Cubic Bi3ZnN from first principles

This crystal was derived from Ir3CdN (Pm-3m; itself made from Co3CdN by substitution) by replacing Cd by Zn, then replacing Ir by Bi.

Method
The geometry is from PBE (VASP, 520 eV cutoff) under symmetry constraints. Values from the machine-learned potential PET-OMat-S follow a separate relaxation.

Computing times, on virtual CPUs of a shared server
Method | k-points | Work | Runs | Total CPU time
PBE (VASP) | 9×9×9 | 6 cells of 5 atoms, relaxed | 30 | 38 min
r2SCAN (VASP) | 9×9×9 | 6 cells of 5 atoms, fixed geometry | 6 | 59 min
HSEsol (VASP) | 5×5×5 | 2 cells of 5 atoms, fixed geometry | 2 | 50 min
PET-OMat-S | n/a | 6 cells of 5 atoms, relaxed, some with phonons and elastic constants | 61 | 0.4 min
This crystal was computed as one of a series. A total includes any relaxation, mostly from another method's geometry, and further runs for band edges, spin states, other properties or references, whose cells and meshes can differ.

A machine-learned potential finds that this structure, once disturbed, distorts and gains at least 129 meV per atom. The density of states is a broadened average over interpolated bands, and can be 20% or more from the value at the Fermi level itself.

Structure
data_Bi3ZnN
_symmetry_space_group_name_H-M 'Pm-3m'
_symmetry_Int_Tables_number 221
_cell_length_a 4.961
_cell_length_b 4.961
_cell_length_c 4.961
_cell_angle_alpha 90
_cell_angle_beta 90
_cell_angle_gamma 90
loop_
_atom_site_label
_atom_site_fract_x
_atom_site_fract_y
_atom_site_fract_z
N1 0.5 0.5 0.5
Zn1 0 0 0
Bi1 0 0.5 0.5

Properties
Formation energy (eV/atom): PBE gives 0.610, PET-OMat-S gives 0.576
Volume per atom (Å³): PBE gives 24.42, PET-OMat-S gives 24.26
Density of states at E_F (states/eV per atom): PBE gives 0.53

It has no band gap in PBE, and the states at the Fermi level are mainly Bi p.

Stability
At 0 K, PET-OMat-S finds it unstable, with imaginary vibration at the zone centre (down to 141i cm⁻¹). In PBE it is unstable against its elements.